Crystal record: AuNi3 (Pm-3m)

This crystal was derived from PtCu3 (Pm-3m) by replacing Cu by Ni, then replacing Pt by Au.

PBE: plane-wave DFT (VASP), gave the structure
MACE-MPA-0: machine-learned potential, relaxed for itself
LAK: meta-GGA DFT (VASP), at the PBE geometry
WC: plane-wave DFT with the Wu-Cohen GGA (GPAW), relaxed for itself

Computing times, on virtual CPUs of a shared server
Method | k-points | One run
PBE (VASP) | 10×10×10 | not given
WC (GPAW) | 10×10×10 | 3.5 min on 2 CPUs
LAK (VASP) | 10×10×10 | not given
MACE-MPA-0 | n/a | under 1 s on 1 CPU
One run is the wall time to compute the 4-atom cell from scratch, at fixed geometry with those k-points, plus any analysis of its bands, orbitals and charges, which differs between methods.

The density of states is a broadened average over interpolated bands, and can be 20% or more from the value at the Fermi level itself. The Fermi velocity is from interpolated bands, which at times puts it 10 to 20% too low. Bulk AuNi3 was computed with parallel spins. At its relaxed geometry under PBE, the lower of two antiparallel starts ends about 30 meV per magnetic atom higher, and no other order was tried.

Property | PBE | MACE-MPA-0 | LAK | WC
Formation energy (eV/atom) | 0.079 | 0.101 | n/a | 0.103
Spin moment per atom (μB) | 0.40 | n/a | 0.60 | 0.41
Volume per atom (Å³) | 12.65 | 12.67 | n/a | 12.25
Bulk modulus (GPa) | 177 | 173 | n/a | n/a
Density of states at E_F (states/eV per atom) | 1.69 | n/a | 1.17 | 1.67
Shear modulus (GPa) | 68 | 76 | n/a | n/a
Debye temperature from elasticity (K) | 337 | 356 | n/a | n/a
Highest phonon at Γ (cm⁻¹) | 238 | 225 | n/a | n/a
Mean Fermi velocity (10⁵ m/s) | 2.2 | n/a | 2.8 | 2.2

It has no band gap in PBE, and the states at the Fermi level are mainly Ni d.

At 0 K, PBE finds no imaginary vibration at the zone centre. In PBE it is unstable against its elements.

{"space_group": "Pm-3m (No. 221)", "abc_angstrom": [3.699, 3.699, 3.699], "angles": [90, 90, 90], "sites": [["Ni", "3c", 0, 0.5, 0.5], ["Au", "1a", 0, 0, 0]]}